Relaxed structures: WPO4F

One point defect at a time was put into WPO4F: O vacancy (site 1 of 2); F vacancy; W interstitial. The perfect cell has 28 atoms. Its lattice was held, and the atoms relaxed.

WPO4F (C2/c), relaxed in r2SCAN:
{"group": "C2/c", "cell": {"a": 7.009, "b": 7.933, "c": 7.45, "beta": 116.6}, "sites": [["F", "4e", 0, 0.325, 0.25], ["O", "8f", 0.0399, 0.1973, 0.6031], ["O", "8f", 0.1987, 0.025, 0.3682], ["P", "4e", 0, 0.0849, 0.75], ["W", "4d", 0.25, 0.25, 0.5]]}

WPO4F (C2/c), relaxed in PBEsol:
{"group": "C2/c", "cell": {"a": 7.001, "b": 8.017, "c": 7.467, "beta": 116.78}, "sites": [["F", "4e", 0, 0.1777, 0.25], ["O", "8f", 0.0451, 0.3042, 0.6068], ["O", "8f", 0.2, 0.474, 0.3721], ["P", "4e", 0, 0.4173, 0.75], ["W", "4d", 0.25, 0.25, 0.5]]}

WPO4F (C2/c), relaxed in r2SCAN+rVV10:
{"group": "C2/c", "cell": {"a": 7.032, "b": 7.807, "c": 7.357, "beta": 116.64}, "sites": [["F", "4e", 0, 0.17, 0.25], ["O", "8f", 0.0314, 0.2986, 0.5958], ["O", "8f", 0.199, 0.4756, 0.3633], ["P", "4e", 0, 0.4117, 0.75], ["W", "4d", 0.25, 0.25, 0.5]]}

A neutral O vacancy (site 1 of 2) in WPO4F (C2/c), 28-atom cell, relaxed in r2SCAN:
27
Lattice="-4.784 -5.1231 0.0007 2.998 -2.5681 6.6748 -2.7997 2.8459 6.6482" pbc="T T T"
O -0.993 -1.513 0.865
F -3.772 -4.933 1.727
O -2.104 -2.87 2.626
W -3.677 -3.945 3.442
O -2.739 0.335 4.02
O -2.288 -5.038 4.178
O -0.332 0.063 4.232
P -0.923 -4.883 4.96
P -1.617 -0.475 4.968
F -3.582 -2.803 5.09
O -0.946 -3.479 5.571
O -0.885 -5.995 5.992
O -6.253 -3.248 6.066
W -2.18 -2.097 6.354
W -7.548 -2.307 6.627
O -3.068 -6.381 7.502
O -2.856 -3.842 7.496
O -3.558 -1.188 7.48
F -1.037 -1.871 8.061
P -3.066 -5.072 8.31
P -3.686 0.064 8.363
O -4.324 -4.988 9.199
O -2.368 0.118 9.217
O -1.868 -5.267 9.346
W -0.967 -1.062 9.931
O -2.554 -2.169 10.635
F -0.903 0.009 11.664

A neutral O vacancy (site 1 of 2) in WPO4F (C2/c), 28-atom cell, relaxed in PBEsol:
27
Lattice="-4.7781 -5.1167 0.0178 3.0176 -2.6089 6.6791 -2.8418 2.8626 6.6522" pbc="T T T"
O -0.987 -1.52 0.877
F -3.784 -4.925 1.758
O -2.133 -2.921 2.596
W -3.678 -3.933 3.454
O -2.749 0.314 4.049
O -2.257 -5.08 4.161
O -0.306 0.132 4.268
P -0.927 -4.903 4.975
P -1.634 -0.433 4.989
F -3.533 -2.77 5.051
O -0.953 -3.496 5.612
O -0.864 -6.04 5.994
O -6.28 -3.228 6.106
W -2.179 -2.12 6.388
W -2.814 2.832 6.633
O -3.046 -6.415 7.496
O -2.904 -3.851 7.498
O -3.581 -1.197 7.472
F -1.085 -1.895 8.108
P -3.052 -5.103 8.322
P -3.708 0.056 8.371
O -4.351 -5.069 9.193
O -2.411 0.127 9.246
O -1.87 -5.248 9.36
W -0.988 -1.09 9.946
O -2.536 -2.131 10.696
F -0.906 -0.034 11.658

A neutral O vacancy (site 1 of 2) in WPO4F (C2/c), 28-atom cell, relaxed in r2SCAN+rVV10:
27
Lattice="-4.799 -5.1393 -0.0249 2.9693 -2.5072 6.5895 -2.7366 2.821 6.5633" pbc="T T T"
O -1.038 -1.515 0.79
F -3.775 -4.97 1.698
O -2.148 -2.82 2.601
W -3.676 -3.947 3.39
O -2.673 0.334 3.96
O -2.281 -5.036 4.131
O -0.279 0.042 4.181
P -0.914 -4.865 4.899
P -1.572 -0.465 4.926
F -3.566 -2.757 4.991
O -0.91 -3.447 5.475
O -6.203 -3.306 5.93
O -0.863 -5.949 5.961
W -2.164 -2.096 6.271
W -7.483 -2.351 6.513
O -2.877 -3.837 7.326
O -3.121 -6.364 7.376
O -3.565 -1.219 7.398
F -1.032 -1.896 7.973
P -3.102 -5.045 8.166
P -3.673 0.062 8.238
O -4.366 -4.926 9.043
O -2.358 0.141 9.09
O -1.917 -5.226 9.208
W -0.952 -1.027 9.801
O -2.496 -2.197 10.471
F -0.873 0.072 11.503

A neutral F vacancy in WPO4F (C2/c), 28-atom cell, relaxed in r2SCAN:
27
Lattice="-4.784 -5.1231 0.0007 2.998 -2.5681 6.6748 -2.7997 2.8459 6.6482" pbc="T T T"
W -4.458 -4.948 0.61
O -0.781 -1.411 0.981
O -2.179 -2.902 2.353
W -3.688 -4.113 2.723
O -2.228 -5.165 3.885
O -4.976 -4.719 4.126
O -2.656 0.443 4.275
P -1.074 -5.06 4.872
F -3.32 -2.455 5.027
P -1.34 0.468 5.125
O -1.143 -3.741 5.716
O -1.263 -0.87 5.902
O -6.102 -3.492 6.108
W -2.248 -2.407 6.568
O -3.5 -1.101 7.338
O -3.077 -6.387 7.424
O -3.227 -3.866 7.485
P -3.174 -5.138 8.332
F -1.217 -2.17 8.329
P -3.625 0.078 8.318
O -1.926 -5.146 9.246
O 0.332 -0.046 9.171
O -2.445 0.038 9.304
W -1.06 -1.118 10.087
O -2.529 -2.203 10.75
F -1.093 -0.038 11.622
O -3.736 -3.35 12.526

A neutral F vacancy in WPO4F (C2/c), 28-atom cell, relaxed in PBEsol:
27
Lattice="-4.7781 -5.1167 0.0178 3.0176 -2.6089 6.6791 -2.8418 2.8626 6.6522" pbc="T T T"
W -4.446 -4.949 0.62
O -0.768 -1.417 0.989
O -2.174 -2.916 2.36
W -3.681 -4.12 2.745
O -2.216 -5.176 3.889
O -4.989 -4.715 4.143
O -2.699 0.462 4.274
P -1.064 -5.067 4.895
F -3.371 -2.481 5.08
P -1.375 0.474 5.121
O -1.146 -3.741 5.736
O -1.307 -0.887 5.887
O -6.128 -3.481 6.14
W -2.271 -2.412 6.586
O -3.046 -6.431 7.433
O -3.53 -1.111 7.351
O -3.196 -3.884 7.524
F -1.246 -2.167 8.341
P -3.651 0.079 8.33
P -3.146 -5.182 8.352
O 0.329 -0.101 9.156
O -1.898 -5.193 9.278
O -2.461 0.043 9.315
W -1.08 -1.12 10.091
O -2.54 -2.183 10.789
F -1.094 -0.011 11.593
O -3.759 -3.356 12.549

A neutral F vacancy in WPO4F (C2/c), 28-atom cell, relaxed in r2SCAN+rVV10:
27
Lattice="-4.799 -5.1393 -0.0249 2.9693 -2.5072 6.5895 -2.7366 2.821 6.5633" pbc="T T T"
W -4.466 -4.968 0.575
O -0.835 -1.363 0.961
O -2.233 -2.854 2.31
W -3.687 -4.123 2.67
O -2.217 -5.177 3.762
O -4.927 -4.758 4.077
O -2.588 0.415 4.234
P -1.078 -5.056 4.766
F -3.311 -2.44 4.925
P -1.284 0.445 5.085
O -1.142 -3.749 5.611
O -1.195 -0.9 5.851
O -6.045 -3.546 6.058
W -2.239 -2.396 6.466
O -3.492 -1.067 7.209
O -3.107 -6.323 7.275
O -3.256 -3.81 7.373
P -3.204 -5.095 8.203
F -1.196 -2.159 8.213
P -3.612 0.097 8.202
O -1.976 -5.103 9.137
O 0.306 0.013 9.051
O -2.447 0.061 9.201
W -1.039 -1.094 9.957
O -2.463 -2.235 10.569
F -1.077 -0.015 11.492
O -3.677 -3.379 12.318
